Relaxed structures: Al

The outermost plane of Al on both faces of a (0001) film of Al was replaced by Co, Ag or In. The film has 3 atoms in its cell. They relaxed, at the in-plane lattice that an earlier step gave it.

A (0001) film of Al, about 7 Å thick, relaxed in PBEsol (VASP):
3
Lattice="2.8236 0 0 -1.4118 2.4453 0 0 0 17.7016" pbc="T T F"
Al 0 0 6.499
Al 1.412 0.815 8.851
Al 0 0 11.202

A (0001) film of Al, about 7 Å thick, with Co for the outermost Al, spin-polarized, relaxed in PBEsol (VASP):
3
Lattice="2.8236 0 0 -1.4118 2.4453 0 0 0 17.7028" pbc="T T F"
Co 0 0 7.061
Al 1.412 0.815 8.851
Co 0 0 10.642

A (0001) film of Al, about 7 Å thick, with Ag for the outermost Al, relaxed in PBEsol (VASP):
3
Lattice="2.8236 0 0 -1.4118 2.4453 0 0 0 17.7028" pbc="T T F"
Ag 0 0 6.574
Al 1.412 0.815 8.851
Ag 0 0 11.129

A (0001) film of Al, about 7 Å thick, with In for the outermost Al, relaxed in PBEsol (VASP):
3
Lattice="2.8236 0 0 -1.4118 2.4453 0 0 0 17.7028" pbc="T T F"
In 0 0 6.013
Al 1.412 0.815 8.851
In 0 0 11.69
